Relaxed structures: CaCuO2

In CaCuO2, every Cu atom was replaced by Fe or Zn. Each began in the structure of CaCuO2, and the atoms and the lattice relaxed within its symmetry.

CaCuO2 (P4/mmm), relaxed in optB88-vdW+U (VASP):
{"group": "P4/mmm", "cell": {"a": 3.857, "c": 3.166}, "sites": [["Ca", "1a", 0, 0, 0], ["Cu", "1d", 0.5, 0.5, 0.5], ["O", "2e", 0, 0.5, 0.5]]}

CaCuO2 (P4/mmm), relaxed in OFR2 (VASP):
{"group": "P4/mmm", "cell": {"a": 3.826, "c": 3.156}, "sites": [["Ca", "1a", 0, 0, 0], ["Cu", "1d", 0.5, 0.5, 0.5], ["O", "2e", 0, 0.5, 0.5]]}

CaFeO2 (P4/mmm), spin-polarized, unstable to distortion according to a learned potential, relaxed in optB88-vdW+U (VASP):
{"group": "P4/mmm", "cell": {"a": 3.969, "c": 3.186}, "sites": [["Ca", "1a", 0, 0, 0], ["Fe", "1d", 0.5, 0.5, 0.5], ["O", "2e", 0, 0.5, 0.5]]}

CaFeO2 (P4/mmm), spin-polarized, unstable to distortion according to a learned potential, relaxed in r2SCAN+rVV10 (our DFT code):
{"group": "P4/mmm", "cell": {"a": 3.858, "c": 3.142}, "sites": [["Ca", "1a", 0, 0, 0], ["Fe", "1d", 0.5, 0.5, 0.5], ["O", "2e", 0, 0.5, 0.5]]}

CaFeO2 (P4/mmm), spin-polarized, unstable to distortion according to a learned potential, relaxed in OFR2 (VASP):
{"group": "P4/mmm", "cell": {"a": 3.803, "c": 3.163}, "sites": [["Ca", "1a", 0, 0, 0], ["Fe", "1d", 0.5, 0.5, 0.5], ["O", "2e", 0, 0.5, 0.5]]}

CaFeO2 (P4/mmm), spin-polarized, unstable to distortion according to a learned potential, relaxed in HSE06 (our DFT code):
{"group": "P4/mmm", "cell": {"a": 3.944, "c": 3.218}, "sites": [["Ca", "1a", 0, 0, 0], ["Fe", "1d", 0.5, 0.5, 0.5], ["O", "2e", 0, 0.5, 0.5]]}

CaZnO2 (P4/mmm), unstable to distortion according to a learned potential, relaxed in PBEsol (our DFT code):
{"group": "P4/mmm", "cell": {"a": 3.936, "c": 3.125}, "sites": [["Ca", "1a", 0, 0, 0], ["O", "2e", 0, 0.5, 0.5], ["Zn", "1d", 0.5, 0.5, 0.5]]}

CaZnO2 (P4/mmm), unstable to distortion according to a learned potential, relaxed in optB88-vdW+U (VASP):
{"group": "P4/mmm", "cell": {"a": 3.931, "c": 3.148}, "sites": [["Ca", "1a", 0, 0, 0], ["O", "2e", 0, 0.5, 0.5], ["Zn", "1d", 0.5, 0.5, 0.5]]}

CaZnO2 (P4/mmm), unstable to distortion according to a learned potential, relaxed in r2SCAN+rVV10 (our DFT code):
{"group": "P4/mmm", "cell": {"a": 3.939, "c": 3.12}, "sites": [["Ca", "1a", 0, 0, 0], ["O", "2e", 0, 0.5, 0.5], ["Zn", "1d", 0.5, 0.5, 0.5]]}

CaZnO2 (P4/mmm), unstable to distortion according to a learned potential, relaxed in OFR2 (VASP):
{"group": "P4/mmm", "cell": {"a": 3.943, "c": 3.125}, "sites": [["Ca", "1a", 0, 0, 0], ["O", "2e", 0, 0.5, 0.5], ["Zn", "1d", 0.5, 0.5, 0.5]]}

CaZnO2 (P4/mmm), unstable to distortion according to a learned potential, relaxed in HSE06 (our DFT code):
{"group": "P4/mmm", "cell": {"a": 3.955, "c": 3.16}, "sites": [["Ca", "1a", 0, 0, 0], ["O", "2e", 0, 0.5, 0.5], ["Zn", "1d", 0.5, 0.5, 0.5]]}

CaFeO2 (P4/mmm), held on the lattice of CaCuO2, spin-polarized, relaxed in r2SCAN (our DFT code):
{"group": "P4/mmm", "cell": {"a": 3.833, "c": 3.166}, "sites": [["Ca", "1a", 0, 0, 0], ["Fe", "1d", 0.5, 0.5, 0.5], ["O", "2e", 0, 0.5, 0.5]]}

CaFeO2 (P4/mmm), held on the lattice of CaCuO2, spin-polarized, relaxed in optB88-vdW+U (VASP):
{"group": "P4/mmm", "cell": {"a": 3.857, "c": 3.166}, "sites": [["Ca", "1a", 0, 0, 0], ["Fe", "1d", 0.5, 0.5, 0.5], ["O", "2e", 0, 0.5, 0.5]]}

CaFeO2 (P4/mmm), held on the lattice of CaCuO2, spin-polarized, relaxed in r2SCAN+rVV10 (our DFT code):
{"group": "P4/mmm", "cell": {"a": 3.824, "c": 3.144}, "sites": [["Ca", "1a", 0, 0, 0], ["Fe", "1d", 0.5, 0.5, 0.5], ["O", "2e", 0, 0.5, 0.5]]}

CaFeO2 (P4/mmm), held on the lattice of CaCuO2, spin-polarized, relaxed in OFR2 (VASP):
{"group": "P4/mmm", "cell": {"a": 3.826, "c": 3.155}, "sites": [["Ca", "1a", 0, 0, 0], ["Fe", "1d", 0.5, 0.5, 0.5], ["O", "2e", 0, 0.5, 0.5]]}

CaFeO2 (P4/mmm), held on the lattice of CaCuO2, spin-polarized, relaxed in HSE06 (our DFT code):
{"group": "P4/mmm", "cell": {"a": 3.843, "c": 3.174}, "sites": [["Ca", "1a", 0, 0, 0], ["Fe", "1d", 0.5, 0.5, 0.5], ["O", "2e", 0, 0.5, 0.5]]}
